Relaxed structures: SnGe2Si9

In SnGe2Si9, one Sn atom in 4 was replaced by Mg or In. All runs used one cell of 48 atoms, in which the atoms and the lattice relaxed.

SnGe2Si9 (started in Cm), relaxed in HSE06:
48
Lattice="-6.7855 1.9664 -7.6636 -8.5914 -5.9017 -0.0038 -1.8065 7.8705 7.6622" pbc="T T T"
Si -5.814 1.967 -5.465
Si -10.577 -1.968 -4.531
Si -10.577 1.967 -4.531
Sn -9.038 0 -4.161
Sn -9.038 3.934 -4.161
Si -13.659 0 -3.194
Si -5.067 1.967 -3.191
Ge -12.3 -1.967 -2.871
Ge -3.709 0 -2.868
Ge -12.3 1.967 -2.87
Si -8.09 -3.935 -1.792
Si -8.09 0 -1.791
Si -8.09 3.935 -1.79
Si -8.09 7.869 -1.79
Si -6.787 -1.967 -1.551
Si -6.787 1.967 -1.551
Si -6.787 5.902 -1.55
Ge -11.268 -1.967 -0.61
Ge -2.677 0 -0.607
Ge -11.268 1.968 -0.609
Ge -11.269 5.902 -0.609
Si -9.895 -3.934 -0.302
Si -9.895 0 -0.302
Si -9.895 3.935 -0.301
Si -9.895 7.87 -0.3
Si -5.84 -1.967 0.616
Si -5.84 1.968 0.616
Si -14.431 3.935 0.614
Si -5.84 5.902 0.617
Si -4.55 0 0.926
Si -13.142 1.968 0.924
Si -4.55 3.935 0.927
Si -13.142 5.903 0.924
Si -8.906 -3.934 1.827
Si -8.906 0.001 1.828
Si -8.906 3.935 1.828
Si -8.906 7.87 1.829
Si -7.62 -1.967 2.196
Si -7.621 1.968 2.196
Si -7.621 5.903 2.197
Si -12.383 1.968 3.13
Si -3.792 3.935 3.133
Sn -10.844 0.001 3.5
Sn -10.844 3.935 3.5
Si -6.873 1.968 4.47
Si -6.873 5.903 4.47
Ge -5.515 3.936 4.794
Si -8.593 1.969 6.11

Mg substituting for Sn in SnGe2Si9 (Cm), 1 in 4, relaxed in r2SCAN:
48
Lattice="-6.8733 1.9244 -7.7061 -8.6922 -5.7874 -0.0159 -1.8173 7.719 7.6977" pbc="T T T"
Si -5.918 1.907 -5.489
Si -10.851 -2.246 -4.584
Si -10.683 1.84 -4.547
Sn -9.164 -0.247 -4.184
Sn -9.137 3.868 -4.176
Si -13.828 0.006 -3.232
Si -5.211 1.917 -3.188
Ge -12.489 -1.965 -2.876
Ge -3.785 0.023 -2.862
Ge -12.423 1.923 -2.897
Si -8.207 -0.048 -1.798
Si -8.198 3.873 -1.807
Si -8.204 7.739 -1.823
Si -8.173 -3.843 -1.749
Si -6.862 5.805 -1.578
Si -6.837 -1.947 -1.523
Si -6.908 1.913 -1.549
Ge -11.41 -1.943 -0.624
Ge -2.696 0.001 -0.616
Ge -11.385 1.947 -0.631
Ge -11.417 5.776 -0.621
Si -9.991 -3.859 -0.302
Si -10.019 -0.007 -0.314
Si -9.983 3.87 -0.318
Si -10.009 7.704 -0.318
Si -5.903 -1.913 0.644
Si -5.881 1.901 0.611
Si -14.652 3.834 0.565
Si -5.892 5.817 0.6
Si -4.548 -0.017 0.941
Si -13.276 1.963 0.886
Si -4.595 3.869 0.917
Si -13.325 5.75 0.897
Si -9.032 -3.856 1.833
Si -9.022 0.037 1.823
Si -8.929 3.858 1.765
Si -9.032 7.672 1.825
Si -7.72 -1.918 2.205
Si -7.657 1.938 2.167
Si -7.66 5.78 2.172
Si -12.655 2.238 3.111
Si -3.84 3.952 3.137
Sn -10.986 0.227 3.493
Mg -10.645 3.864 3.56
Si -6.944 1.933 4.464
Si -6.961 5.789 4.478
Ge -5.559 3.873 4.809
Si -8.686 1.948 6.118

Mg substituting for Sn in SnGe2Si9 (Cm), 1 in 4, relaxed in PBEsol (doubtful: it relaxed to a cell whose proportions differ from the given one's by over 8%):
48
Lattice="-6.8594 1.9107 -7.6932 -8.679 -5.7542 -0.0141 -1.8164 7.6751 7.6901" pbc="T T T"
Si -5.912 1.884 -5.475
Si -10.846 -2.38 -4.573
Si -10.646 1.805 -4.526
Sn -9.174 -0.329 -4.177
Sn -9.116 3.851 -4.165
Si -13.799 -0.001 -3.23
Si -5.232 1.903 -3.172
Ge -12.472 -1.973 -2.865
Ge -3.779 0.036 -2.856
Ge -12.4 1.911 -2.894
Si -8.205 -0.067 -1.796
Si -8.18 3.862 -1.801
Si -8.202 7.691 -1.836
Si -8.163 -3.806 -1.711
Si -6.836 5.78 -1.573
Si -6.803 -1.931 -1.503
Si -6.92 1.894 -1.537
Ge -11.405 -1.934 -0.614
Ge -2.689 -0.004 -0.618
Ge -11.364 1.935 -0.634
Ge -11.416 5.743 -0.613
Si -9.986 -3.835 -0.284
Si -10.006 -0.014 -0.308
Si -9.972 3.855 -0.334
Si -9.988 7.65 -0.315
Si -5.868 1.876 0.608
Si -14.647 3.801 0.557
Si -5.87 5.802 0.606
Si -5.887 -1.899 0.668
Si -13.237 1.971 0.894
Si -4.599 3.846 0.918
Si -13.314 5.698 0.91
Si -4.521 -0.02 0.951
Si -8.876 3.834 1.715
Si -9.017 -3.837 1.837
Si -9.026 0.042 1.83
Si -9.035 7.617 1.834
Si -7.716 -1.902 2.208
Si -7.634 1.915 2.161
Si -7.637 5.756 2.168
Si -12.641 2.371 3.115
Si -3.834 3.952 3.131
Sn -11.003 0.295 3.482
Mg -10.501 3.85 3.572
Si -6.945 1.923 4.455
Si -6.95 5.76 4.47
Ge -5.553 3.85 4.802
Si -8.687 1.936 6.102

Mg substituting for Sn in SnGe2Si9 (Cm), 1 in 4, relaxed in r2SCAN+rVV10:
48
Lattice="-6.8602 1.9172 -7.6914 -8.6767 -5.7679 -0.0156 -1.8145 7.6933 7.6844" pbc="T T T"
Si -5.909 1.898 -5.477
Si -10.837 -2.279 -4.574
Si -10.659 1.826 -4.534
Sn -9.154 -0.27 -4.176
Sn -9.119 3.856 -4.167
Si -13.8 0.004 -3.226
Si -5.21 1.91 -3.179
Ge -12.467 -1.963 -2.868
Ge -3.778 0.027 -2.854
Ge -12.398 1.916 -2.89
Si -8.196 -0.052 -1.795
Si -8.183 3.863 -1.803
Si -8.193 7.712 -1.824
Si -8.159 -3.826 -1.737
Si -6.846 5.787 -1.575
Si -6.818 -1.938 -1.516
Si -6.901 1.905 -1.544
Ge -11.393 -1.938 -0.622
Ge -2.691 0 -0.616
Ge -11.364 1.941 -0.631
Ge -11.401 5.756 -0.619
Si -9.977 -3.845 -0.298
Si -10.003 -0.009 -0.312
Si -9.967 3.859 -0.321
Si -9.992 7.676 -0.318
Si -5.89 -1.905 0.649
Si -5.868 1.891 0.609
Si -14.631 3.819 0.56
Si -5.878 5.802 0.6
Si -4.533 -0.018 0.942
Si -13.247 1.962 0.885
Si -4.587 3.856 0.915
Si -13.302 5.725 0.897
Si -9.017 -3.843 1.831
Si -9.011 0.038 1.821
Si -8.904 3.845 1.752
Si -9.021 7.643 1.824
Si -7.708 -1.911 2.204
Si -7.639 1.928 2.163
Si -7.642 5.763 2.168
Si -12.636 2.27 3.107
Si -3.833 3.946 3.131
Sn -10.975 0.246 3.485
Mg -10.593 3.853 3.558
Si -6.932 1.926 4.455
Si -6.947 5.771 4.47
Ge -5.549 3.86 4.801
Si -8.674 1.941 6.103

Mg substituting for Sn in SnGe2Si9 (Cm), 1 in 4, relaxed in HSE06:
48
Lattice="-6.8764 1.9145 -7.7166 -8.6961 -5.7532 -0.0149 -1.8183 7.6722 7.7066" pbc="T T T"
Si -5.934 1.889 -5.491
Si -10.884 -2.388 -4.598
Si -10.671 1.795 -4.546
Sn -9.179 -0.332 -4.187
Sn -9.143 3.85 -4.182
Si -13.826 -0.001 -3.243
Si -5.246 1.902 -3.185
Ge -12.501 -1.977 -2.874
Ge -3.79 0.042 -2.86
Ge -12.424 1.911 -2.906
Si -8.22 -0.068 -1.799
Si -8.198 3.858 -1.819
Si -8.217 7.698 -1.842
Si -8.18 -3.811 -1.726
Si -6.853 5.779 -1.583
Si -6.821 -1.934 -1.506
Si -6.929 1.895 -1.544
Ge -11.423 -1.936 -0.62
Ge -2.698 0.001 -0.613
Ge -11.39 1.94 -0.639
Ge -11.434 5.74 -0.627
Si -9.995 -3.834 -0.283
Si -10.026 -0.01 -0.311
Si -9.982 3.854 -0.339
Si -10.011 7.654 -0.323
Si -14.684 3.805 0.55
Si -5.882 1.882 0.611
Si -5.885 5.799 0.604
Si -5.903 -1.903 0.665
Si -13.274 1.98 0.886
Si -4.601 3.849 0.919
Si -13.342 5.694 0.898
Si -4.54 -0.022 0.955
Si -8.91 3.837 1.725
Si -9.042 -3.834 1.846
Si -9.038 0.047 1.826
Si -9.051 7.612 1.827
Si -7.732 -1.902 2.215
Si -7.652 1.923 2.163
Si -7.652 5.751 2.168
Si -12.683 2.381 3.112
Si -3.836 3.962 3.137
Sn -11.008 0.305 3.491
Mg -10.517 3.853 3.585
Si -6.952 1.921 4.46
Si -6.962 5.76 4.477
Ge -5.56 3.852 4.808
Si -8.696 1.937 6.119

In substituting for Sn in SnGe2Si9 (Cm), 1 in 4, relaxed in r2SCAN:
48
Lattice="-6.8374 1.9538 -7.6865 -8.6458 -5.8548 -0.0114 -1.8107 7.8074 7.6732" pbc="T T T"
Si -11.422 -1.946 -6.767
Si -5.857 1.949 -5.481
Si -10.696 -2.001 -4.559
Si -10.664 1.941 -4.551
Sn -9.093 -0.045 -4.177
Sn -9.085 3.908 -4.174
Si -13.759 0.007 -3.214
Si -5.116 1.95 -3.199
Ge -12.389 -1.948 -2.887
Ge -3.742 -0.005 -2.874
Ge -12.377 1.955 -2.881
Si -8.144 -3.905 -1.795
Si -8.15 -0.009 -1.798
Si -8.151 3.906 -1.8
Si -8.149 7.818 -1.799
Si -6.834 -1.961 -1.551
Si -6.836 1.95 -1.56
Si -6.837 5.862 -1.566
Ge -11.339 -1.956 -0.627
Ge -2.69 0.002 -0.615
Ge -11.337 1.961 -0.619
Ge -11.345 5.853 -0.618
Si -9.947 -3.904 -0.313
Si -9.962 0.002 -0.314
Si -9.947 3.909 -0.307
Si -9.962 7.808 -0.315
Si -5.879 -1.943 0.608
Si -5.869 1.945 0.608
Si -14.527 3.899 0.596
Si -5.876 5.863 0.599
Si -4.561 -0.003 0.918
Si -13.218 1.953 0.907
Si -4.572 3.909 0.912
Si -8.965 -3.903 1.819
Si -8.961 0.012 1.816
Si -8.953 3.905 1.817
Si -8.963 7.797 1.815
Si -7.665 -1.947 2.193
Si -7.651 1.962 2.182
Si -7.652 5.848 2.181
Si -12.504 2 3.119
Si -3.831 3.92 3.131
Sn -10.9 0.046 3.499
In -10.841 3.906 3.51
Si -6.917 1.953 4.468
Si -6.929 5.853 4.471
Ge -5.543 3.909 4.804
Si -8.637 1.962 6.122

In substituting for Sn in SnGe2Si9 (Cm), 1 in 4, relaxed in PBEsol (doubtful: it relaxed to a cell whose proportions differ from the given one's by over 8%):
48
Lattice="-6.8244 1.9501 -7.6699 -8.6285 -5.8408 -0.0114 -1.8081 7.7902 7.6568" pbc="T T T"
Si -11.401 -1.94 -6.754
Si -5.842 1.945 -5.469
Si -10.674 -2.005 -4.549
Si -10.644 1.937 -4.541
Sn -9.077 -0.047 -4.171
Sn -9.065 3.901 -4.167
Si -13.737 0.009 -3.207
Si -5.111 1.946 -3.192
Ge -12.367 -1.942 -2.878
Ge -3.737 -0.005 -2.865
Ge -12.356 1.952 -2.872
Si -8.129 -3.896 -1.793
Si -8.136 -0.008 -1.795
Si -8.136 3.899 -1.796
Si -8.135 7.802 -1.795
Si -6.827 1.946 -1.556
Si -6.827 5.85 -1.563
Si -6.823 -1.956 -1.547
Ge -11.316 -1.951 -0.625
Ge -2.683 0.002 -0.614
Ge -11.314 1.959 -0.617
Ge -11.324 5.841 -0.615
Si -9.927 -3.894 -0.311
Si -9.943 0.003 -0.313
Si -9.928 3.902 -0.305
Si -9.944 7.792 -0.314
Si -5.867 -1.937 0.607
Si -5.857 1.941 0.606
Si -14.498 3.89 0.594
Si -5.864 5.851 0.597
Si -4.551 -0.002 0.915
Si -13.191 1.95 0.905
Si -4.564 3.9 0.908
Si -8.943 -3.894 1.814
Si -8.941 0.012 1.812
Si -8.933 3.897 1.814
Si -8.944 7.78 1.812
Si -7.647 -1.942 2.188
Si -7.633 1.958 2.177
Si -7.634 5.836 2.176
Si -12.478 2.005 3.113
Si -3.826 3.912 3.124
Sn -10.88 0.05 3.489
In -10.814 3.899 3.501
Si -6.909 1.95 4.459
Si -6.922 5.841 4.461
Ge -5.536 3.901 4.797
Si -8.623 1.959 6.109

In substituting for Sn in SnGe2Si9 (Cm), 1 in 4, relaxed in r2SCAN+rVV10:
48
Lattice="-6.823 1.9494 -7.6696 -8.628 -5.8414 -0.011 -1.8074 7.7895 7.6567" pbc="T T T"
Si -5.844 1.945 -5.468
Si -10.675 -1.998 -4.548
Si -10.642 1.936 -4.54
Sn -9.075 -0.046 -4.168
Sn -9.065 3.899 -4.165
Si -13.731 0.007 -3.205
Si -5.106 1.946 -3.191
Ge -12.364 -1.944 -2.878
Ge -3.734 -0.005 -2.865
Ge -12.351 1.95 -2.872
Si -8.128 -3.896 -1.791
Si -8.134 -0.009 -1.795
Si -8.135 3.898 -1.796
Si -8.133 7.801 -1.795
Si -6.823 1.945 -1.557
Si -6.824 5.848 -1.563
Si -6.821 -1.956 -1.547
Ge -11.315 -1.952 -0.626
Ge -2.684 0.002 -0.615
Ge -11.313 1.957 -0.618
Ge -11.322 5.839 -0.617
Si -9.928 -3.895 -0.313
Si -9.943 0.002 -0.314
Si -9.928 3.9 -0.307
Si -9.943 7.79 -0.315
Si -5.866 -1.938 0.607
Si -5.856 1.941 0.607
Si -14.496 3.89 0.594
Si -5.863 5.85 0.597
Si -4.55 -0.003 0.916
Si -13.189 1.949 0.905
Si -4.561 3.9 0.91
Si -13.205 5.848 0.904
Si -8.946 -3.894 1.815
Si -8.943 0.012 1.813
Si -8.934 3.896 1.813
Si -8.945 7.78 1.812
Si -7.648 -1.943 2.189
Si -7.634 1.958 2.178
Si -7.635 5.834 2.177
Si -12.479 1.997 3.114
Si -3.825 3.911 3.125
Sn -10.878 0.047 3.491
In -10.818 3.897 3.502
Si -6.903 1.949 4.46
Si -6.916 5.84 4.463
Ge -5.532 3.9 4.796
Si -8.621 1.957 6.108

In substituting for Sn in SnGe2Si9 (Cm), 1 in 4, relaxed in HSE06:
48
Lattice="-6.8344 1.9451 -7.695 -8.6433 -5.8419 -0.0136 -1.8103 7.7932 7.6873" pbc="T T T"
Si -5.854 1.941 -5.484
Si -10.704 -2.004 -4.57
Si -10.662 1.931 -4.558
Sn -9.083 -0.057 -4.18
Sn -9.076 3.897 -4.176
Si -13.759 0.006 -3.219
Si -5.121 1.943 -3.203
Ge -12.385 -1.948 -2.886
Ge -3.74 -0.006 -2.873
Ge -12.37 1.948 -2.882
Si -8.144 -3.896 -1.797
Si -8.148 -0.011 -1.801
Si -8.15 3.897 -1.805
Si -8.147 7.801 -1.799
Si -6.833 1.944 -1.559
Si -6.833 5.847 -1.565
Si -6.828 -1.958 -1.55
Ge -11.335 -1.953 -0.626
Ge -2.688 0.003 -0.614
Ge -11.332 1.957 -0.618
Ge -11.341 5.838 -0.615
Si -9.937 -3.896 -0.308
Si -9.955 0.001 -0.311
Si -9.936 3.899 -0.306
Si -9.954 7.789 -0.309
Si -5.881 -1.937 0.61
Si -5.87 1.94 0.61
Si -14.528 3.888 0.598
Si -5.879 5.849 0.602
Si -4.558 -0.005 0.922
Si -13.215 1.948 0.907
Si -4.57 3.9 0.916
Si -13.23 5.844 0.91
Si -8.964 -3.894 1.823
Si -8.958 0.013 1.819
Si -8.949 3.896 1.816
Si -8.961 7.779 1.822
Si -7.661 -1.943 2.198
Si -7.645 1.958 2.187
Si -7.647 5.834 2.188
Si -12.512 2.003 3.118
Si -3.834 3.918 3.134
Sn -10.89 0.056 3.505
In -10.82 3.896 3.521
Si -6.919 1.952 4.473
Si -6.932 5.841 4.478
Ge -5.539 3.903 4.814
Si -8.633 1.96 6.132
